Relaxed structures: CaSn2Zn3O6

In CaSn2Zn3O6, every Zn atom was replaced by Cu or Cd. Each began in the structure of CaSn2Zn3O6, and the atoms and the lattice relaxed within its symmetry.

CaSn2Zn3O6 (P4mm), unstable to distortion according to a learned potential, relaxed in LDA (SIESTA):
{"group": "P4mm", "cell": {"a": 3.872, "c": 12.121}, "sites": [["Ca", "1b", 0.5, 0.5, 0.2604], ["O", "2c", 0, 0.5, 0.3443], ["O", "2c", 0, 0.5, 0.6932], ["O", "2c", 0, 0.5, 0.9657], ["Sn", "1a", 0, 0, 0.0501], ["Sn", "1a", 0, 0, 0.4261], ["Zn", "1a", 0, 0, 0.645], ["Zn", "1b", 0.5, 0.5, 0.7001], ["Zn", "1b", 0.5, 0.5, 0.9117]]}

CaSn2Cu3O6 (P4mm), relaxed in rev-vdW-DF2 (VASP):
{"group": "P4mm", "cell": {"a": 3.908, "c": 11.884}, "sites": [["Ca", "1b", 0.5, 0.5, 0.261], ["Cu", "1a", 0, 0, 0.6581], ["Cu", "1b", 0.5, 0.5, 0.6966], ["Cu", "1b", 0.5, 0.5, 0.9231], ["O", "2c", 0, 0.5, 0.3531], ["O", "2c", 0, 0.5, 0.6786], ["O", "2c", 0, 0.5, 0.9595], ["Sn", "1a", 0, 0, 0.0456], ["Sn", "1a", 0, 0, 0.4331]]}

CaSn2Cu3O6 (P4mm), relaxed in LDA (SIESTA):
{"group": "P4mm", "cell": {"a": 3.848, "c": 11.476}, "sites": [["Ca", "1b", 0.5, 0.5, 0.2567], ["Cu", "1a", 0, 0, 0.6593], ["Cu", "1b", 0.5, 0.5, 0.6987], ["Cu", "1b", 0.5, 0.5, 0.922], ["O", "2c", 0, 0.5, 0.3514], ["O", "2c", 0, 0.5, 0.6804], ["O", "2c", 0, 0.5, 0.9585], ["Sn", "1a", 0, 0, 0.0485], ["Sn", "1a", 0, 0, 0.4341]]}

CaSn2Cd3O6 (P4mm), unstable to distortion according to a learned potential, relaxed in rev-vdW-DF2 (VASP):
{"group": "P4mm", "cell": {"a": 4.155, "c": 13.018}, "sites": [["Ca", "1b", 0.5, 0.5, 0.255], ["Cd", "1a", 0, 0, 0.6087], ["Cd", "1b", 0.5, 0.5, 0.716], ["Cd", "1b", 0.5, 0.5, 0.9352], ["O", "2c", 0, 0.5, 0.0057], ["O", "2c", 0, 0.5, 0.3244], ["O", "2c", 0, 0.5, 0.6788], ["Sn", "1a", 0, 0, 0.0752], ["Sn", "1a", 0, 0, 0.392]]}

CaSn2Cd3O6 (P4mm), unstable to distortion according to a learned potential, relaxed in LDA (SIESTA):
{"group": "P4mm", "cell": {"a": 4.089, "c": 12.559}, "sites": [["Ca", "1b", 0.5, 0.5, 0.2495], ["Cd", "1a", 0, 0, 0.6097], ["Cd", "1b", 0.5, 0.5, 0.7168], ["Cd", "1b", 0.5, 0.5, 0.9368], ["O", "2c", 0, 0.5, 0.0072], ["O", "2c", 0, 0.5, 0.3206], ["O", "2c", 0, 0.5, 0.6805], ["Sn", "1a", 0, 0, 0.0801], ["Sn", "1a", 0, 0, 0.3905]]}

CaSn2Cd3O6 (P4mm), held on the lattice of CaSn2Zn3O6, relaxed in r2SCAN+D3(BJ) (VASP):
{"group": "P4mm", "cell": {"a": 3.896, "c": 12.337}, "sites": [["Ca", "1b", 0.5, 0.5, 0.2304], ["Cd", "1a", 0, 0, 0.5951], ["Cd", "1b", 0.5, 0.5, 0.7268], ["Cd", "1b", 0.5, 0.5, 0.9338], ["O", "2c", 0, 0.5, 0.0211], ["O", "2c", 0, 0.5, 0.3174], ["O", "2c", 0, 0.5, 0.6789], ["Sn", "1a", 0, 0, 0.0934], ["Sn", "1a", 0, 0, 0.3858]]}

CaSn2Cd3O6 (P4mm), held on the lattice of CaSn2Zn3O6, relaxed in rev-vdW-DF2 (VASP):
{"group": "P4mm", "cell": {"a": 3.936, "c": 12.559}, "sites": [["Ca", "1b", 0.5, 0.5, 0.2321], ["Cd", "1a", 0, 0, 0.5948], ["Cd", "1b", 0.5, 0.5, 0.7279], ["Cd", "1b", 0.5, 0.5, 0.936], ["O", "2c", 0, 0.5, 0.0222], ["O", "2c", 0, 0.5, 0.3159], ["O", "2c", 0, 0.5, 0.6763], ["Sn", "1a", 0, 0, 0.0948], ["Sn", "1a", 0, 0, 0.3858]]}

CaSn2Cd3O6 (P4mm), held on the lattice of CaSn2Zn3O6, relaxed in LDA (SIESTA):
{"group": "P4mm", "cell": {"a": 3.872, "c": 12.112}, "sites": [["Ca", "1b", 0.5, 0.5, 0.2265], ["Cd", "1a", 0, 0, 0.5962], ["Cd", "1b", 0.5, 0.5, 0.7279], ["Cd", "1b", 0.5, 0.5, 0.9379], ["O", "2c", 0, 0.5, 0.0238], ["O", "2c", 0, 0.5, 0.312], ["O", "2c", 0, 0.5, 0.6777], ["Sn", "1a", 0, 0, 0.0998], ["Sn", "1a", 0, 0, 0.3848]]}
